Computed properties of Cu3NiTeSe3 (R3m)

Cu3NiTeSe3 was modelled from Cu3ZnTe4 (P-43m) by replacing Zn by Ni, then replacing 75% of the Te by Se in an ordered pattern.

The geometry is from r2SCAN (our DFT code, 500 eV cutoff) under symmetry constraints. Values from PBEsol (our DFT code) and the machine-learned potential MACE-MPA-0 follow a separate relaxation.

Computing times, on virtual CPUs of a shared AMD EPYC server
Method | k-points | One run
r2SCAN (our DFT code) | 6×6×6 | 57 s on 1 CPU
PBEsol (our DFT code) | 6×6×6 | 43 s on 1 CPU
revTPSS (VASP) | 6×6×6 | not given
MACE-MPA-0 | n/a | under 1 s on 1 CPU
PBEsol+DMFT (w2dynamics) | 6×6×6 | not given
One run is the wall time to compute the 8-atom cell from scratch, at fixed geometry with those k-points, plus any analysis of its bands, orbitals and charges, which differs between methods. DMFT's k-points and times are for primitive cells, which can have fewer atoms, and one run covers its bands and all the iterations of its loop.

The properties listed below are for a state with no moment on Ni. The density of states is a broadened average over interpolated bands, and can be 20% or more from the value at the Fermi level itself.

Property | Method and value
Formation energy (eV/atom) | r2SCAN gives −0.157, PBEsol gives −0.103, MACE-MPA-0 gives −0.140
Volume per atom (Å³) | r2SCAN gives 21.21, PBEsol gives 19.78, MACE-MPA-0 gives 22.49
Bulk modulus (GPa) | r2SCAN gives 31, PBEsol gives 31, MACE-MPA-0 gives 23
Density of states within 0.4 eV of E_F (states/eV per atom) | r2SCAN gives 0.75, PBEsol gives 0.74
Shear modulus (GPa) | r2SCAN gives 13, PBEsol gives 14, MACE-MPA-0 gives 12

It has no band gap in r2SCAN, and the states at the Fermi level are mainly Se p and Ni d. Local-orbital AM05 in the program SIESTA disagrees on the formation energy, giving 0.025 eV/atom. Dynamical mean-field theory (PBEsol+DMFT in w2dynamics; U = 9.4 eV and J = 0.98 eV on Cu d; U = 8.5 eV and J = 0.93 eV on Ni d; a static U of 3 eV on Se p and 2 eV on Te p) describes the paramagnet at 600 K. Such results depend on U and J, and some true Mott insulators stay metals. The paramagnet is a Fermi liquid. It has a mass enhancement of 1.2 and no large unscreened d moment.

At 0 K, PBEsol finds no imaginary vibration at the zone centre. Its r2SCAN energy of mixing from Cu3NiTe4 and Cu3NiSe4 in the P-43m structure is −7 meV/atom.

data_Cu3NiTeSe3
_symmetry_space_group_name_H-M 'R3m'
_symmetry_Int_Tables_number 160
_cell_length_a 7.91
_cell_length_b 7.91
_cell_length_c 9.396
_cell_angle_alpha 90
_cell_angle_beta 90
_cell_angle_gamma 120
loop_
_atom_site_label
_atom_site_fract_x
_atom_site_fract_y
_atom_site_fract_z
Cu1 0.5028 0.0056 0.0041
Ni1 0 0 0.4988
Se1 0.0102 0.5051 0.2543
Te1 0 0 0.2259